Relaxed structures: TlLaIn2Cl6

In TlLaIn2Cl6, a fraction x of the In atoms was replaced by Cu. Every composition used one cell of 10 atoms with 2 of these sites, and the atoms and the lattice relaxed.

TlLaIn2Cl6 (R3), relaxed in PBEsol (GPAW) (doubtful):
{"group": "R3", "cell": {"a": 7.826, "c": 19.005}, "sites": [["Cl", "9b", 0.0042, 0.3965, 0.77], ["Cl", "9b", 0.0672, 0.6673, 0.2694], ["In", "3a", 0, 0, 0.2094], ["In", "3a", 0, 0, 0.7186], ["La", "3a", 0, 0, 0.505], ["Tl", "3a", 0, 0, 0.9938]]}

TlLaCu2Cl6 (R-3), relaxed in r2SCAN (GPAW):
{"group": "R-3", "cell": {"a": 6.927, "c": 22.119}, "sites": [["Cl", "18f", 0.0048, 0.6528, 0.9073], ["Cu", "6c", 0, 0, 0.2351], ["La", "3b", 0, 0, 0.5], ["Tl", "3a", 0, 0, 0]]}
